Relaxed structures: InGaZnO4

Biaxial strain was applied to InGaZnO4 in the (0001) plane. Positive strain is tensile. Indices refer to the conventional cell of the ordered crystal (R3m). The atoms and the rest of the lattice relaxed, so that the only stress is the imposed one.

InGaZnO4 (R3m), relaxed in optPBE-vdW (VASP):
{"group": "R3m", "cell": {"a": 3.362, "c": 26.232}, "sites": [["Ga", "3a", 0, 0, 0.4314], ["In", "3a", 0, 0, 0.2152], ["O", "3a", 0, 0, 0.0975], ["O", "3a", 0, 0, 0.355], ["O", "3a", 0, 0, 0.5071], ["O", "3a", 0, 0, 0.9231], ["Zn", "3a", 0, 0, 0.9994]]}

InGaZnO4 (R3m), relaxed in r2SCAN+D4 (VASP):
{"group": "R3m", "cell": {"a": 3.311, "c": 25.734}, "sites": [["Ga", "3a", 0, 0, 0.5687], ["In", "3a", 0, 0, 0.7846], ["O", "3a", 0, 0, 0.0768], ["O", "3a", 0, 0, 0.493], ["O", "3a", 0, 0, 0.6453], ["O", "3a", 0, 0, 0.9027], ["Zn", "3a", 0, 0, 0.0003]]}

InGaZnO4 (R3m), relaxed in vdW-DF-C09 (SIESTA):
{"group": "R3m", "cell": {"a": 3.347, "c": 25.795}, "sites": [["Ga", "3a", 0, 0, 0.4311], ["In", "3a", 0, 0, 0.2158], ["O", "3a", 0, 0, 0.0966], ["O", "3a", 0, 0, 0.3542], ["O", "3a", 0, 0, 0.5072], ["O", "3a", 0, 0, 0.9234], ["Zn", "3a", 0, 0, 0.0003]]}

InGaZnO4 (R3m), -2% biaxial strain in the (0001) plane, relaxed in r2SCAN (VASP):
{"group": "R3m", "cell": {"a": 3.253, "c": 26.288}, "sites": [["Ga", "3a", 0, 0, 0.5687], ["In", "3a", 0, 0, 0.7849], ["O", "3a", 0, 0, 0.0763], ["O", "3a", 0, 0, 0.4935], ["O", "3a", 0, 0, 0.6444], ["O", "3a", 0, 0, 0.9023], ["Zn", "3a", 0, 0, 0.0014]]}

InGaZnO4 (R3m), -2% biaxial strain in the (0001) plane, relaxed in optPBE-vdW (VASP):
{"group": "R3m", "cell": {"a": 3.295, "c": 26.7}, "sites": [["Ga", "3a", 0, 0, 0.4313], ["In", "3a", 0, 0, 0.215], ["O", "3a", 0, 0, 0.098], ["O", "3a", 0, 0, 0.3557], ["O", "3a", 0, 0, 0.5066], ["O", "3a", 0, 0, 0.9236], ["Zn", "3a", 0, 0, 0.9983]]}

InGaZnO4 (R3m), -2% biaxial strain in the (0001) plane, relaxed in vdW-DF-C09 (SIESTA):
{"group": "R3m", "cell": {"a": 3.28, "c": 26.28}, "sites": [["Ga", "3a", 0, 0, 0.5689], ["In", "3a", 0, 0, 0.7846], ["O", "3a", 0, 0, 0.0761], ["O", "3a", 0, 0, 0.4933], ["O", "3a", 0, 0, 0.6449], ["O", "3a", 0, 0, 0.9028], ["Zn", "3a", 0, 0, 0.0009]]}

InGaZnO4 (R3m), -1% biaxial strain in the (0001) plane, relaxed in r2SCAN (VASP):
{"group": "R3m", "cell": {"a": 3.286, "c": 26.053}, "sites": [["Ga", "3a", 0, 0, 0.5687], ["In", "3a", 0, 0, 0.7848], ["O", "3a", 0, 0, 0.0766], ["O", "3a", 0, 0, 0.4932], ["O", "3a", 0, 0, 0.6448], ["O", "3a", 0, 0, 0.9025], ["Zn", "3a", 0, 0, 0.0009]]}

InGaZnO4 (R3m), -1% biaxial strain in the (0001) plane, relaxed in optPBE-vdW (VASP):
{"group": "R3m", "cell": {"a": 3.329, "c": 26.47}, "sites": [["Ga", "3a", 0, 0, 0.5686], ["In", "3a", 0, 0, 0.7849], ["O", "3a", 0, 0, 0.0767], ["O", "3a", 0, 0, 0.4931], ["O", "3a", 0, 0, 0.6446], ["O", "3a", 0, 0, 0.9022], ["Zn", "3a", 0, 0, 0.0012]]}

InGaZnO4 (R3m), -1% biaxial strain in the (0001) plane, relaxed in vdW-DF-C09 (SIESTA):
{"group": "R3m", "cell": {"a": 3.313, "c": 26.036}, "sites": [["Ga", "3a", 0, 0, 0.5689], ["In", "3a", 0, 0, 0.7844], ["O", "3a", 0, 0, 0.0763], ["O", "3a", 0, 0, 0.493], ["O", "3a", 0, 0, 0.6453], ["O", "3a", 0, 0, 0.9031], ["Zn", "3a", 0, 0, 0.0003]]}

InGaZnO4 (R3m), +1% biaxial strain in the (0001) plane, relaxed in r2SCAN (VASP):
{"group": "R3m", "cell": {"a": 3.352, "c": 25.557}, "sites": [["Ga", "3a", 0, 0, 0.5688], ["In", "3a", 0, 0, 0.7845], ["O", "3a", 0, 0, 0.0771], ["O", "3a", 0, 0, 0.4927], ["O", "3a", 0, 0, 0.6456], ["O", "3a", 0, 0, 0.903], ["Zn", "3a", 0, 0, 0.9998]]}

InGaZnO4 (R3m), +1% biaxial strain in the (0001) plane, relaxed in optPBE-vdW (VASP):
{"group": "R3m", "cell": {"a": 3.396, "c": 25.988}, "sites": [["Ga", "3a", 0, 0, 0.4313], ["In", "3a", 0, 0, 0.2153], ["O", "3a", 0, 0, 0.0973], ["O", "3a", 0, 0, 0.3546], ["O", "3a", 0, 0, 0.5073], ["O", "3a", 0, 0, 0.9228], ["Zn", "3a", 0, 0, 0.9999]]}

InGaZnO4 (R3m), +1% biaxial strain in the (0001) plane, relaxed in vdW-DF-C09 (SIESTA):
{"group": "R3m", "cell": {"a": 3.38, "c": 25.542}, "sites": [["Ga", "3a", 0, 0, 0.569], ["In", "3a", 0, 0, 0.7841], ["O", "3a", 0, 0, 0.0768], ["O", "3a", 0, 0, 0.4924], ["O", "3a", 0, 0, 0.6463], ["O", "3a", 0, 0, 0.9037], ["Zn", "3a", 0, 0, 0.9991]]}

InGaZnO4 (R3m), +2% biaxial strain in the (0001) plane, relaxed in r2SCAN (VASP):
{"group": "R3m", "cell": {"a": 3.386, "c": 25.313}, "sites": [["Ga", "3a", 0, 0, 0.5688], ["In", "3a", 0, 0, 0.7844], ["O", "3a", 0, 0, 0.0773], ["O", "3a", 0, 0, 0.4924], ["O", "3a", 0, 0, 0.646], ["O", "3a", 0, 0, 0.9032], ["Zn", "3a", 0, 0, 0.9993]]}

InGaZnO4 (R3m), +2% biaxial strain in the (0001) plane, relaxed in optPBE-vdW (VASP):
{"group": "R3m", "cell": {"a": 3.429, "c": 25.742}, "sites": [["Ga", "3a", 0, 0, 0.5687], ["In", "3a", 0, 0, 0.7846], ["O", "3a", 0, 0, 0.0774], ["O", "3a", 0, 0, 0.4924], ["O", "3a", 0, 0, 0.6458], ["O", "3a", 0, 0, 0.903], ["Zn", "3a", 0, 0, 0.9995]]}

InGaZnO4 (R3m), +2% biaxial strain in the (0001) plane, relaxed in r2SCAN+D4 (VASP):
{"group": "R3m", "cell": {"a": 3.377, "c": 25.254}, "sites": [["Ga", "3a", 0, 0, 0.5688], ["In", "3a", 0, 0, 0.7844], ["O", "3a", 0, 0, 0.0773], ["O", "3a", 0, 0, 0.4924], ["O", "3a", 0, 0, 0.646], ["O", "3a", 0, 0, 0.9031], ["Zn", "3a", 0, 0, 0.9994]]}

InGaZnO4 (R3m), +2% biaxial strain in the (0001) plane, relaxed in vdW-DF-C09 (SIESTA):
{"group": "R3m", "cell": {"a": 3.414, "c": 25.29}, "sites": [["Ga", "3a", 0, 0, 0.569], ["In", "3a", 0, 0, 0.7839], ["O", "3a", 0, 0, 0.0771], ["O", "3a", 0, 0, 0.4921], ["O", "3a", 0, 0, 0.6467], ["O", "3a", 0, 0, 0.9041], ["Zn", "3a", 0, 0, 0.9985]]}

InGaZnO4 (R3m), +2% biaxial strain in the (0001) plane, other dimensions held, relaxed in r2SCAN (VASP):
{"group": "R3m", "cell": {"a": 3.386, "c": 25.807}, "sites": [["Ga", "3a", 0, 0, 0.5687], ["In", "3a", 0, 0, 0.7847], ["O", "3a", 0, 0, 0.0773], ["O", "3a", 0, 0, 0.4927], ["O", "3a", 0, 0, 0.6453], ["O", "3a", 0, 0, 0.9029], ["Zn", "3a", 0, 0, 0.9998]]}

InGaZnO4 (R3m), +2% biaxial strain in the (0001) plane, other dimensions held, relaxed in optPBE-vdW (VASP):
{"group": "R3m", "cell": {"a": 3.429, "c": 26.233}, "sites": [["Ga", "3a", 0, 0, 0.5686], ["In", "3a", 0, 0, 0.7848], ["O", "3a", 0, 0, 0.0774], ["O", "3a", 0, 0, 0.4927], ["O", "3a", 0, 0, 0.6452], ["O", "3a", 0, 0, 0.9028], ["Zn", "3a", 0, 0, 0]]}

InGaZnO4 (R3m), +2% biaxial strain in the (0001) plane, other dimensions held, relaxed in vdW-DF-C09 (SIESTA):
{"group": "R3m", "cell": {"a": 3.414, "c": 25.794}, "sites": [["Ga", "3a", 0, 0, 0.5689], ["In", "3a", 0, 0, 0.7842], ["O", "3a", 0, 0, 0.077], ["O", "3a", 0, 0, 0.4925], ["O", "3a", 0, 0, 0.646], ["O", "3a", 0, 0, 0.9038], ["Zn", "3a", 0, 0, 0.999]]}
